Relaxed structures: Ni2PtPd

Biaxial strain was applied to Ni2PtPd in the (001) plane. Positive strain is tensile. Indices refer to the conventional cell of the ordered crystal (C2/m). The atoms and the rest of the lattice relaxed, so that the only stress is the imposed one.

Ni2PtPd (C2/m), -1% biaxial strain in the (001) plane, spin-polarized, relaxed in PBEsol (VASP):
{"group": "C2/m", "cell": {"a": 8.404, "b": 2.639, "c": 4.659, "beta": 99.86}, "sites": [["Ni", "4i", 0.2487, 0, 0.2459], ["Pd", "2c", 0, 0, 0.5], ["Pt", "2b", 0, 0.5, 0]]}

Ni2PtPd (C2/m), -2% biaxial strain in the (001) plane, spin-polarized, relaxed in PBEsol (VASP):
{"group": "C2/m", "cell": {"a": 8.32, "b": 2.613, "c": 4.703, "beta": 99.35}, "sites": [["Ni", "4i", 0.2487, 0, 0.2461], ["Pd", "2c", 0, 0, 0.5], ["Pt", "2b", 0, 0.5, 0]]}

Ni2PtPd (C2/m), -3% biaxial strain in the (001) plane, spin-polarized, relaxed in PBEsol (VASP):
{"group": "C2/m", "cell": {"a": 8.235, "b": 2.586, "c": 4.752, "beta": 98.89}, "sites": [["Ni", "4i", 0.2487, 0, 0.2463], ["Pd", "2c", 0, 0, 0.5], ["Pt", "2b", 0, 0.5, 0]]}

Ni2PtPd (C2/m), -3% biaxial strain in the (001) plane, other dimensions held, spin-polarized, relaxed in PBEsol (VASP):
{"group": "C2/m", "cell": {"a": 8.235, "b": 2.586, "c": 4.613, "beta": 100.12}, "sites": [["Ni", "4i", 0.2491, 0, 0.2479], ["Pd", "2c", 0, 0, 0.5], ["Pt", "2b", 0, 0.5, 0]]}
